Tetragonal BeCdSn2P4 from first principles

This crystal was modelled from CdSnP2 (I-42d) by replacing 50% of the Cd by Be in an ordered pattern.

We optimised the atoms and lattice with plane-wave PBE in our DFT code, keeping the symmetry. We then ran the hybrid HSE06@PBE (GPAW) on the result. For comparison we relaxed it with the machine-learned potential PET-MAD-S 1.6.

Computing times, on virtual CPUs of a shared Intel Xeon (Granite Rapids) server
Method | k-points | One run
PBE (our DFT code) | 6×6×6 | 90 s on 1 CPU
r2SCAN+D3(BJ) (our DFT code) | 6×6×6 | 58 s on 1 CPU
HSE06@PBE (GPAW) | 4×4×4 | not given
PET-MAD-S 1.6 | n/a | under 1 s on 1 CPU
One run is the wall time to compute the 8-atom cell from scratch, at fixed geometry with those k-points, plus any analysis of its bands, orbitals and charges, which differs between methods.

The formation energy's elemental references include orthorhombic P.

The crystal is tetragonal (I-4). Its primitive cell in POSCAR format:
BeCdSn2P4
1.0
-2.8348 2.8348 5.7164
2.8348 -2.8348 5.7164
2.8348 2.8348 -5.7164
P Be Cd Sn
4 1 1 2
Direct
0.8583 0.911 0.497
0.089 0.586 0.9473
0.414 0.3613 0.503
0.6387 0.1417 0.0527
0.75 0.25 0.5
0 0 0
0.5 0.5 0
0.25 0.75 0.5

Be has 4 P at 2.22 Å; Cd has 4 P at 2.56 Å; Sn has 4 P at 2.54 to 2.57 Å.

At 0 K, PBE finds no imaginary vibration at the zone centre. Its PBE energy of mixing from CdSnP2 and BeSnP2 in the I-42d structure is +26 meV/atom.

Property | Method and value
Band gap (eV) | PBE gives 0.72, HSE06@PBE gives 1.38
Formation energy (eV/atom) | PBE gives −0.159, PET-MAD-S 1.6 gives −0.221
Volume per atom (Å³) | PBE gives 22.97, PET-MAD-S 1.6 gives 22.60
Bulk modulus (GPa) | PBE gives 65, PET-MAD-S 1.6 gives 69
Harmonic-mean electron mass (m_e) | PBE gives 0.098
Harmonic-mean hole mass (m_e) | PBE gives 0.17

In PBE the gap is direct; the valence edge is mainly P p; the conduction edge is mainly P p, Sn s and P s.